Relaxed structures: Ti4Ir27Rh

A second Rh atom was put on Ir sites at different distances from the first, in Rh-doped TiIr7. All runs used one cell of 32 atoms, in which the atoms and the lattice relaxed.

Ti4Ir27Rh (Cmmm), relaxed in r2SCAN:
{"group": "Cmmm", "cell": {"a": 10.874, "b": 10.881, "c": 7.69}, "sites": [["Ir", "2a", 0, 0, 0], ["Ir", "2c", 0, 0.5, 0.5], ["Ir", "2d", 0, 0, 0.5], ["Ir", "4e", 0.25, 0.25, 0], ["Ir", "4f", 0.25, 0.25, 0.5], ["Ir", "4h", 0.2497, 0.5, 0.5], ["Ir", "4i", 0, 0.2495, 0], ["Ir", "16r", 0.1248, 0.3749, 0.2504], ["Ir", "16r", 0.1249, 0.1251, 0.2499], ["Rh", "2b", 0, 0.5, 0], ["Ti", "4g", 0.2492, 0.5, 0], ["Ti", "4j", 0, 0.2497, 0.5]]}

Ti4Ir27Rh (Cmmm), relaxed in PBEsol:
{"group": "Cmmm", "cell": {"a": 10.829, "b": 10.834, "c": 7.659}, "sites": [["Ir", "2a", 0, 0, 0], ["Ir", "2c", 0, 0.5, 0.5], ["Ir", "2d", 0, 0, 0.5], ["Ir", "4e", 0.25, 0.25, 0], ["Ir", "4f", 0.25, 0.25, 0.5], ["Ir", "4h", 0.2498, 0.5, 0.5], ["Ir", "4i", 0, 0.2497, 0], ["Ir", "16r", 0.1248, 0.3749, 0.2503], ["Ir", "16r", 0.1249, 0.125, 0.2499], ["Rh", "2b", 0, 0.5, 0], ["Ti", "4g", 0.2493, 0.5, 0], ["Ti", "4j", 0, 0.2498, 0.5]]}

Ti2Ir13Rh (Cm), close pair, relaxed in r2SCAN:
{"group": "Cm", "cell": {"a": 10.871, "b": 10.872, "c": 7.69, "beta": 90.04}, "sites": [["Ir", "2a", 0.0002, 0, 0.0005], ["Ir", "2a", 0.0005, 0.5, 0.9988], ["Ir", "2a", 0.2491, 0, 0.5001], ["Ir", "2a", 0.2498, 0.5, 0.9999], ["Ir", "2a", 0.2499, 0, 0], ["Ir", "2a", 0.25, 0.5, 0.5001], ["Ir", "4b", 0.0001, 0.2497, 0.4999], ["Ir", "4b", 0.0004, 0.2501, 0], ["Ir", "4b", 0.1249, 0.1248, 0.2503], ["Ir", "4b", 0.125, 0.3751, 0.7501], ["Ir", "4b", 0.125, 0.1251, 0.7499], ["Ir", "4b", 0.1251, 0.3748, 0.2497], ["Ir", "4b", 0.2497, 0.2501, 0.5002], ["Ir", "4b", 0.3749, 0.3749, 0.7498], ["Ir", "4b", 0.3751, 0.125, 0.7501], ["Ir", "4b", 0.3752, 0.3752, 0.2504], ["Rh", "4b", 0.3748, 0.1252, 0.2497], ["Ti", "2a", 0.4993, 0, 0.4986], ["Ti", "2a", 0.4997, 0.5, 0.5005], ["Ti", "4b", 0.2505, 0.2497, 0.0006]]}

Ti2Ir13Rh (Cm), close pair, relaxed in PBEsol:
{"group": "Cm", "cell": {"a": 10.827, "b": 10.828, "c": 7.656, "beta": 90.04}, "sites": [["Ir", "2a", 0.25, 0, 0.9999], ["Ir", "2a", 0.25, 0.5, 0.4999], ["Ir", "2a", 0.2502, 0.5, 0.0001], ["Ir", "2a", 0.2508, 0, 0.5], ["Ir", "2a", 0.4997, 0.5, 0.0008], ["Ir", "2a", 0.4998, 0, 0.9996], ["Ir", "4b", 0.1248, 0.3752, 0.7496], ["Ir", "4b", 0.1249, 0.125, 0.2499], ["Ir", "4b", 0.1251, 0.3749, 0.2501], ["Ir", "4b", 0.2502, 0.25, 0.5], ["Ir", "4b", 0.3749, 0.3748, 0.7503], ["Ir", "4b", 0.375, 0.1251, 0.2501], ["Ir", "4b", 0.375, 0.3751, 0.2499], ["Ir", "4b", 0.3751, 0.1248, 0.7497], ["Ir", "4b", 0.4996, 0.2501, 0.9999], ["Ir", "4b", 0.4999, 0.2497, 0.5001], ["Rh", "4b", 0.1252, 0.1252, 0.7503], ["Ti", "2a", 0.0002, 0.5, 0.4996], ["Ti", "2a", 0.0007, 0, 0.5014], ["Ti", "4b", 0.2495, 0.2497, 0.9994]]}

Ti2Ir13Rh (P42/mcm), middle pair, relaxed in r2SCAN:
{"group": "P4_2/mcm", "cell": {"a": 7.689, "c": 7.686}, "sites": [["Ir", "2a", 0, 0, 0], ["Ir", "4f", 0, 0.5, 0], ["Ir", "4j", 0.2497, 0.2497, 0.5], ["Ir", "8l", 0, 0.2499, 0.25], ["Ir", "8m", 0.2501, 0.5, 0.25], ["Rh", "2c", 0.5, 0.5, 0], ["Ti", "4i", 0.2505, 0.2505, 0]]}

Ti2Ir13Rh (P42/mcm), middle pair, relaxed in PBEsol:
{"group": "P4_2/mcm", "cell": {"a": 7.656, "c": 7.656}, "sites": [["Ir", "2a", 0, 0, 0], ["Ir", "4f", 0, 0.5, 0], ["Ir", "4j", 0.2499, 0.2499, 0.5], ["Ir", "8l", 0, 0.2499, 0.25], ["Ir", "8m", 0.2502, 0.5, 0.25], ["Rh", "2c", 0.5, 0.5, 0], ["Ti", "4i", 0.2505, 0.2505, 0]]}

Ti2Ir13Rh (Amm2), far pair, relaxed in r2SCAN:
{"group": "Amm2", "cell": {"a": 7.688, "b": 10.876, "c": 10.87}, "sites": [["Ir", "2a", 0, 0, 0.2499], ["Ir", "2b", 0.5, 0, 0.2503], ["Ir", "2b", 0.5, 0, 0.5002], ["Ir", "2b", 0.5, 0, 0.7497], ["Ir", "4d", 0, 0.2495, 0.2501], ["Ir", "4d", 0, 0.25, 0], ["Ir", "4e", 0.5, 0.2497, 0.4999], ["Ir", "8f", 0.2495, 0.1253, 0.1253], ["Ir", "8f", 0.2499, 0.1252, 0.8746], ["Ir", "8f", 0.2499, 0.1251, 0.3749], ["Ir", "8f", 0.2504, 0.1252, 0.6252], ["Rh", "2a", 0, 0, 0.75], ["Rh", "2b", 0.5, 0, 0.9997], ["Ti", "2a", 0, 0, 0.5008], ["Ti", "2a", 0, 0, 0.9993], ["Ti", "4e", 0.5, 0.2498, 0.2499]]}

Ti2Ir13Rh (Amm2), far pair, relaxed in PBEsol:
{"group": "Amm2", "cell": {"a": 7.657, "b": 10.83, "c": 10.825}, "sites": [["Ir", "2a", 0, 0, 0.2499], ["Ir", "2b", 0.5, 0, 0.2502], ["Ir", "2b", 0.5, 0, 0.5002], ["Ir", "2b", 0.5, 0, 0.7497], ["Ir", "4d", 0, 0.2497, 0.2501], ["Ir", "4d", 0, 0.25, 0], ["Ir", "4e", 0.5, 0.2498, 0.5], ["Ir", "8f", 0.2496, 0.1252, 0.1252], ["Ir", "8f", 0.2499, 0.125, 0.3749], ["Ir", "8f", 0.25, 0.1252, 0.8747], ["Ir", "8f", 0.2504, 0.1252, 0.6252], ["Rh", "2a", 0, 0, 0.75], ["Rh", "2b", 0.5, 0, 0.9997], ["Ti", "2a", 0, 0, 0.5008], ["Ti", "2a", 0, 0, 0.9993], ["Ti", "4e", 0.5, 0.2498, 0.25]]}
